Relaxed structures: SrRh2Zn2

Films of SrRh2Zn2 with (100) faces were cut to different thicknesses. Each has the bulk's composition, and bare surfaces. Indices refer to the conventional cell of the ordered crystal (I4/mmm). The in-plane lattice was held at the bulk's, and all atoms relaxed.

SrRh2Zn2 (I4/mmm), relaxed in PBEsol:
{"group": "I4/mmm", "cell": {"a": 4.259, "c": 10.221}, "sites": [["Rh", "4e", 0, 0, 0.3795], ["Sr", "2a", 0, 0, 0], ["Zn", "4d", 0, 0.5, 0.25]]}

SrRh2Zn2 (I4/mmm), relaxed in r2SCAN+D3(BJ)-ATM:
{"group": "I4/mmm", "cell": {"a": 4.267, "c": 10.276}, "sites": [["Rh", "4e", 0, 0, 0.3793], ["Sr", "2a", 0, 0, 0], ["Zn", "4d", 0, 0.5, 0.25]]}

The (100) surface of SrRh2Zn2 (I4/mmm), 4.3 Å film, relaxed in r2SCAN:
10
Lattice="10.277 0 0 0 4.2899 0 0 0 15.1295" pbc="T T F"
Sr 5.139 2.145 6.34
Zn 2.253 0 6.406
Zn 8.024 0 6.406
Rh 1.222 2.145 6.943
Rh 9.055 2.145 6.943
Rh 3.917 0 8.186
Rh 6.36 0 8.186
Zn 2.885 2.145 8.724
Zn 7.392 2.145 8.724
Sr 0 0 8.789

The (100) surface of SrRh2Zn2 (I4/mmm), 4.3 Å film, relaxed in PBEsol:
10
Lattice="10.2213 0 0 0 4.2592 0 0 0 15.1295" pbc="T T F"
Zn 2.223 0 6.382
Zn 7.999 0 6.382
Sr 5.111 2.13 6.358
Rh 1.216 2.13 6.973
Rh 9.005 2.13 6.973
Rh 3.895 0 8.156
Rh 6.327 0 8.156
Zn 2.888 2.13 8.747
Zn 7.334 2.13 8.747
Sr 0 0 8.772

The (100) surface of SrRh2Zn2 (I4/mmm), 4.3 Å film, relaxed in r2SCAN+D3(BJ)-ATM:
10
Lattice="10.2758 0 0 0 4.2666 0 0 0 15.1295" pbc="T T F"
Sr 5.138 2.133 6.347
Zn 2.266 0 6.405
Zn 8.01 0 6.405
Rh 1.222 2.133 6.935
Rh 9.054 2.133 6.935
Rh 3.916 0 8.195
Rh 6.359 0 8.195
Zn 2.872 2.133 8.725
Zn 7.404 2.133 8.725
Sr 0 0 8.783

The (100) surface of SrRh2Zn2 (I4/mmm), 6.4 Å film, relaxed in r2SCAN:
15
Lattice="10.277 0 0 0 4.2899 0 0 0 17.259" pbc="T T F"
Rh 1.257 2.145 6.479
Rh 9.02 2.145 6.479
Zn 2.399 0 6.599
Zn 7.878 0 6.599
Sr 5.139 2.145 6.637
Sr 0 0 8.63
Rh 3.887 0 8.63
Rh 6.39 0 8.63
Zn 2.434 2.145 8.63
Zn 7.843 2.145 8.63
Sr 5.139 2.145 10.622
Zn 2.399 0 10.66
Zn 7.878 0 10.66
Rh 1.257 2.145 10.78
Rh 9.02 2.145 10.78

The (100) surface of SrRh2Zn2 (I4/mmm), 6.4 Å film, relaxed in PBEsol:
15
Lattice="10.2213 0 0 0 4.2592 0 0 0 17.259" pbc="T T F"
Rh 1.236 2.13 6.487
Rh 8.985 2.13 6.487
Zn 2.383 0 6.615
Zn 7.839 0 6.615
Sr 5.111 2.13 6.672
Sr 0 0 8.63
Rh 3.871 0 8.63
Rh 6.35 0 8.63
Zn 2.42 2.13 8.63
Zn 7.801 2.13 8.63
Zn 2.383 0 10.644
Zn 7.839 0 10.644
Sr 5.111 2.13 10.587
Rh 1.236 2.13 10.772
Rh 8.985 2.13 10.772

The (100) surface of SrRh2Zn2 (I4/mmm), 6.4 Å film, relaxed in r2SCAN+D3(BJ)-ATM:
15
Lattice="10.2758 0 0 0 4.2666 0 0 0 17.259" pbc="T T F"
Rh 1.254 2.133 6.482
Rh 9.022 2.133 6.482
Zn 2.403 0 6.606
Zn 7.873 0 6.606
Sr 5.138 2.133 6.638
Sr 0 0 8.63
Rh 3.89 0 8.63
Rh 6.386 0 8.63
Zn 2.435 2.133 8.63
Zn 7.841 2.133 8.63
Sr 5.138 2.133 10.621
Zn 2.403 0 10.653
Zn 7.873 0 10.653
Rh 1.254 2.133 10.777
Rh 9.022 2.133 10.777

The (100) surface of SrRh2Zn2 (I4/mmm), 8.5 Å film, relaxed in r2SCAN:
20
Lattice="10.277 0 0 0 4.2899 0 0 0 19.3885" pbc="T T F"
Zn 2.351 0 6.483
Zn 7.926 0 6.483
Rh 1.239 2.145 6.631
Sr 5.139 2.145 6.558
Rh 9.038 2.145 6.631
Rh 3.878 0 8.438
Rh 6.399 0 8.438
Sr 0 0 8.699
Zn 2.513 2.145 8.718
Zn 7.764 2.145 8.718
Zn 2.626 0 10.67
Zn 7.651 0 10.67
Sr 5.139 2.145 10.69
Rh 1.26 2.145 10.95
Rh 9.017 2.145 10.95
Sr 0 0 12.831
Rh 3.9 0 12.758
Rh 6.377 0 12.758
Zn 2.787 2.145 12.905
Zn 7.49 2.145 12.905

The (100) surface of SrRh2Zn2 (I4/mmm), 8.5 Å film, relaxed in PBEsol:
20
Lattice="10.2213 0 0 0 4.2592 0 0 0 19.3885" pbc="T T F"
Zn 2.334 0 6.481
Zn 7.887 0 6.481
Sr 5.111 2.13 6.598
Rh 1.226 2.13 6.665
Rh 8.996 2.13 6.665
Rh 3.86 0 8.432
Rh 6.362 0 8.432
Sr 0 0 8.705
Zn 2.499 2.13 8.742
Zn 7.722 2.13 8.742
Zn 2.612 0 10.647
Zn 7.61 0 10.647
Sr 5.111 2.13 10.683
Rh 1.251 2.13 10.957
Rh 8.97 2.13 10.957
Rh 3.885 0 12.724
Rh 6.336 0 12.724
Sr 0 0 12.79
Zn 2.777 2.13 12.908
Zn 7.445 2.13 12.908

The (100) surface of SrRh2Zn2 (I4/mmm), 8.5 Å film, relaxed in r2SCAN+D3(BJ)-ATM:
20
Lattice="10.2758 0 0 0 4.2666 0 0 0 19.3885" pbc="T T F"
Zn 2.358 0 6.494
Zn 7.917 0 6.494
Rh 1.237 2.133 6.638
Sr 5.138 2.133 6.564
Rh 9.039 2.133 6.638
Rh 3.881 0 8.447
Rh 6.395 0 8.447
Sr 0 0 8.701
Zn 2.513 2.133 8.721
Zn 7.763 2.133 8.721
Zn 2.625 0 10.668
Zn 7.651 0 10.668
Sr 5.138 2.133 10.687
Rh 1.257 2.133 10.942
Rh 9.019 2.133 10.942
Sr 0 0 12.825
Rh 3.901 0 12.75
Rh 6.375 0 12.75
Zn 2.779 2.133 12.895
Zn 7.496 2.133 12.895

The (100) surface of SrRh2Zn2 (I4/mmm), 10.6 Å film, relaxed in r2SCAN:
25
Lattice="10.277 0 0 0 4.2899 0 0 0 21.518" pbc="T T F"
Zn 2.398 0 6.527
Zn 7.879 0 6.527
Rh 1.254 2.145 6.524
Rh 9.023 2.145 6.524
Sr 5.139 2.145 6.575
Rh 3.892 0 8.532
Rh 6.385 0 8.532
Sr 0 0 8.624
Zn 2.519 2.145 8.618
Zn 7.758 2.145 8.618
Zn 2.585 0 10.759
Zn 7.692 0 10.759
Rh 1.251 2.145 10.759
Sr 5.139 2.145 10.759
Rh 9.026 2.145 10.759
Sr 0 0 12.894
Zn 2.519 2.145 12.9
Zn 7.758 2.145 12.9
Rh 3.892 0 12.986
Rh 6.385 0 12.986
Sr 5.139 2.145 14.943
Zn 2.398 0 14.991
Zn 7.879 0 14.991
Rh 1.254 2.145 14.994
Rh 9.023 2.145 14.994

The (100) surface of SrRh2Zn2 (I4/mmm), 10.6 Å film, relaxed in PBEsol:
25
Lattice="10.2213 0 0 0 4.2592 0 0 0 21.518" pbc="T T F"
Rh 1.238 2.13 6.55
Rh 8.983 2.13 6.55
Zn 2.383 0 6.552
Zn 7.838 0 6.552
Sr 5.111 2.13 6.631
Sr 0 0 8.639
Rh 3.875 0 8.552
Rh 6.346 0 8.552
Zn 2.505 2.13 8.633
Zn 7.716 2.13 8.633
Zn 2.572 0 10.759
Zn 7.649 0 10.759
Rh 1.238 2.13 10.759
Sr 5.111 2.13 10.759
Rh 8.984 2.13 10.759
Sr 0 0 12.879
Zn 2.505 2.13 12.885
Zn 7.716 2.13 12.885
Rh 3.875 0 12.966
Rh 6.346 0 12.966
Sr 5.111 2.13 14.887
Zn 2.383 0 14.966
Zn 7.838 0 14.966
Rh 1.238 2.13 14.968
Rh 8.983 2.13 14.968

The (100) surface of SrRh2Zn2 (I4/mmm), 10.6 Å film, relaxed in r2SCAN+D3(BJ)-ATM:
25
Lattice="10.2758 0 0 0 4.2666 0 0 0 21.518" pbc="T T F"
Zn 2.405 0 6.545
Zn 7.871 0 6.545
Rh 1.252 2.133 6.536
Rh 9.024 2.133 6.536
Sr 5.138 2.133 6.588
Rh 3.894 0 8.547
Rh 6.382 0 8.547
Sr 0 0 8.631
Zn 2.519 2.133 8.626
Zn 7.757 2.133 8.626
Zn 2.583 0 10.759
Zn 7.693 0 10.759
Rh 1.247 2.133 10.759
Sr 5.138 2.133 10.759
Rh 9.029 2.133 10.759
Sr 0 0 12.887
Zn 2.519 2.133 12.892
Zn 7.757 2.133 12.892
Rh 3.894 0 12.971
Rh 6.382 0 12.971
Sr 5.138 2.133 14.93
Zn 2.405 0 14.973
Zn 7.871 0 14.973
Rh 1.252 2.133 14.982
Rh 9.024 2.133 14.982
